Relaxed structures: HfTi2Nb2N5

A uniaxial stress strained HfTi2Nb2N5 along [0001]. Positive strain is tensile. The atoms and the rest of the lattice relaxed, so that the only stress is the imposed one.

HfTi2Nb2N5 (R3m), -2% uniaxial strain along [0001], relaxed in PBE (VASP):
{"group": "R3m", "cell": {"a": 3.109, "c": 37.354}, "sites": [["Hf", "3a", 0, 0, 0.2019], ["N", "3a", 0, 0, 0.0982], ["N", "3a", 0, 0, 0.3007], ["N", "3a", 0, 0, 0.5009], ["N", "3a", 0, 0, 0.6969], ["N", "3a", 0, 0, 0.9032], ["Nb", "3a", 0, 0, 0.3975], ["Nb", "3a", 0, 0, 0.7994], ["Ti", "3a", 0, 0, 0.6026], ["Ti", "3a", 0, 0, 0.9987]]}

HfTi2Nb2N5 (R3m), -1% uniaxial strain along [0001], relaxed in PBE (VASP):
{"group": "R3m", "cell": {"a": 3.1, "c": 37.735}, "sites": [["Hf", "3a", 0, 0, 0.7981], ["N", "3a", 0, 0, 0.0968], ["N", "3a", 0, 0, 0.3032], ["N", "3a", 0, 0, 0.499], ["N", "3a", 0, 0, 0.6993], ["N", "3a", 0, 0, 0.9018], ["Nb", "3a", 0, 0, 0.2005], ["Nb", "3a", 0, 0, 0.6026], ["Ti", "3a", 0, 0, 0.0013], ["Ti", "3a", 0, 0, 0.3974]]}

HfTi2Nb2N5 (R3m), +1% uniaxial strain along [0001], relaxed in PBE (VASP):
{"group": "R3m", "cell": {"a": 3.081, "c": 38.497}, "sites": [["Hf", "3a", 0, 0, 0.202], ["N", "3a", 0, 0, 0.0982], ["N", "3a", 0, 0, 0.3006], ["N", "3a", 0, 0, 0.5012], ["N", "3a", 0, 0, 0.6965], ["N", "3a", 0, 0, 0.9032], ["Nb", "3a", 0, 0, 0.3972], ["Nb", "3a", 0, 0, 0.7996], ["Ti", "3a", 0, 0, 0.6025], ["Ti", "3a", 0, 0, 0.9988]]}

HfTi2Nb2N5 (R3m), +2% uniaxial strain along [0001], relaxed in PBE (VASP):
{"group": "R3m", "cell": {"a": 3.072, "c": 38.878}, "sites": [["Hf", "3a", 0, 0, 0.7979], ["N", "3a", 0, 0, 0.0968], ["N", "3a", 0, 0, 0.3036], ["N", "3a", 0, 0, 0.4987], ["N", "3a", 0, 0, 0.6994], ["N", "3a", 0, 0, 0.9018], ["Nb", "3a", 0, 0, 0.2003], ["Nb", "3a", 0, 0, 0.6028], ["Ti", "3a", 0, 0, 0.0012], ["Ti", "3a", 0, 0, 0.3976]]}

HfTi2Nb2N5 (R3m), +2% uniaxial strain along [0001], other dimensions held, relaxed in PBE (VASP):
{"group": "R3m", "cell": {"a": 3.09, "c": 38.878}, "sites": [["Hf", "3a", 0, 0, 0.202], ["N", "3a", 0, 0, 0.0983], ["N", "3a", 0, 0, 0.3006], ["N", "3a", 0, 0, 0.5013], ["N", "3a", 0, 0, 0.6966], ["N", "3a", 0, 0, 0.9031], ["Nb", "3a", 0, 0, 0.3972], ["Nb", "3a", 0, 0, 0.7997], ["Ti", "3a", 0, 0, 0.6024], ["Ti", "3a", 0, 0, 0.9988]]}
